Relaxed structures: CoNiGeSi

A uniaxial stress strained CoNiGeSi along [010]. Positive strain is tensile. Indices refer to the conventional cell of the ordered crystal (P21). The atoms and the rest of the lattice relaxed, so that the only stress is the imposed one.

CoNiGeSi (P21), relaxed in TPSS (VASP):
{"group": "P2_1", "cell": {"a": 4.502, "b": 4.52, "c": 4.511, "beta": 90.83}, "sites": [["Co", "2a", 0.1415, 0.1465, 0.8845], ["Ge", "2a", 0.3407, 0.6539, 0.9082], ["Ni", "2a", 0.3525, 0.8579, 0.4037], ["Si", "2a", 0.1511, 0.3417, 0.4063]]}

CoNiGeSi (P21), relaxed in LDA (CP2K):
{"group": "P2_1", "cell": {"a": 4.458, "b": 4.472, "c": 4.482, "beta": 90.75}, "sites": [["Co", "2a", 0.1399, 0.6448, 0.8829], ["Ge", "2a", 0.3397, 0.1555, 0.9108], ["Ni", "2a", 0.3555, 0.3592, 0.4033], ["Si", "2a", 0.1518, 0.8405, 0.408]]}

CoNiGeSi (P21), +1.2% uniaxial strain along [010], relaxed in PBE (VASP):
{"group": "P2_1", "cell": {"a": 4.546, "b": 4.64, "c": 4.561, "beta": 90.88}, "sites": [["Co", "2a", 0.1376, 0.1433, 0.8787], ["Ge", "2a", 0.3403, 0.6553, 0.9097], ["Ni", "2a", 0.3552, 0.8619, 0.4022], ["Si", "2a", 0.151, 0.3395, 0.4073]]}

CoNiGeSi (P21), +1.2% uniaxial strain along [010], relaxed in LDA (CP2K):
{"group": "P2_1", "cell": {"a": 4.443, "b": 4.526, "c": 4.462, "beta": 90.7}, "sites": [["Co", "2a", 0.1402, 0.1445, 0.8821], ["Ge", "2a", 0.34, 0.6562, 0.9108], ["Ni", "2a", 0.3556, 0.8599, 0.4026], ["Si", "2a", 0.1515, 0.3394, 0.4072]]}

CoNiGeSi (P21), +2.4% uniaxial strain along [010], relaxed in PBE (VASP):
{"group": "P2_1", "cell": {"a": 4.532, "b": 4.695, "c": 4.542, "beta": 90.85}, "sites": [["Co", "2a", 0.1377, 0.1427, 0.878], ["Ge", "2a", 0.3408, 0.6561, 0.91], ["Ni", "2a", 0.3558, 0.8631, 0.4017], ["Si", "2a", 0.1504, 0.3381, 0.4064]]}

CoNiGeSi (P21), +2.4% uniaxial strain along [010], relaxed in LDA (CP2K):
{"group": "P2_1", "cell": {"a": 4.429, "b": 4.579, "c": 4.441, "beta": 90.66}, "sites": [["Co", "2a", 0.1403, 0.144, 0.8813], ["Ge", "2a", 0.3404, 0.657, 0.9107], ["Ni", "2a", 0.3559, 0.8609, 0.4018], ["Si", "2a", 0.151, 0.3381, 0.4062]]}

CoNiGeSi (P21), +3.6% uniaxial strain along [010], relaxed in PBE (VASP):
{"group": "P2_1", "cell": {"a": 4.519, "b": 4.75, "c": 4.521, "beta": 90.82}, "sites": [["Co", "2a", 0.1375, 0.142, 0.8771], ["Ge", "2a", 0.3415, 0.657, 0.9103], ["Ni", "2a", 0.3565, 0.8647, 0.4011], ["Si", "2a", 0.1497, 0.3364, 0.4055]]}

CoNiGeSi (P21), +3.6% uniaxial strain along [010], relaxed in TPSS (VASP):
{"group": "P2_1", "cell": {"a": 4.456, "b": 4.683, "c": 4.458, "beta": 90.74}, "sites": [["Co", "2a", 0.1184, 0.3545, 0.8568], ["Ge", "2a", 0.0919, 0.8453, 0.6594], ["Ni", "2a", 0.4017, 0.1396, 0.3521], ["Si", "2a", 0.4037, 0.6606, 0.1513]]}

CoNiGeSi (P21), +3.6% uniaxial strain along [010], relaxed in LDA (CP2K):
{"group": "P2_1", "cell": {"a": 4.415, "b": 4.633, "c": 4.422, "beta": 90.63}, "sites": [["Co", "2a", 0.1402, 0.1433, 0.8803], ["Ge", "2a", 0.3409, 0.6579, 0.9107], ["Ni", "2a", 0.3563, 0.8622, 0.4011], ["Si", "2a", 0.1505, 0.3366, 0.4053]]}

CoNiGeSi (P21), +3.6% uniaxial strain along [010], other dimensions held, relaxed in PBE (VASP):
{"group": "P2_1", "cell": {"a": 4.561, "b": 4.75, "c": 4.582, "beta": 90.92}, "sites": [["Co", "2a", 0.1339, 0.1394, 0.8745], ["Ge", "2a", 0.3411, 0.6575, 0.9113], ["Ni", "2a", 0.3585, 0.8669, 0.4003], ["Si", "2a", 0.1498, 0.3363, 0.4082]]}

CoNiGeSi (P21), +3.6% uniaxial strain along [010], other dimensions held, relaxed in LDA (CP2K):
{"group": "P2_1", "cell": {"a": 4.458, "b": 4.633, "c": 4.481, "beta": 90.75}, "sites": [["Co", "2a", 0.1371, 0.1413, 0.8784], ["Ge", "2a", 0.3407, 0.6584, 0.9121], ["Ni", "2a", 0.3585, 0.8641, 0.4006], ["Si", "2a", 0.1505, 0.3362, 0.4075]]}
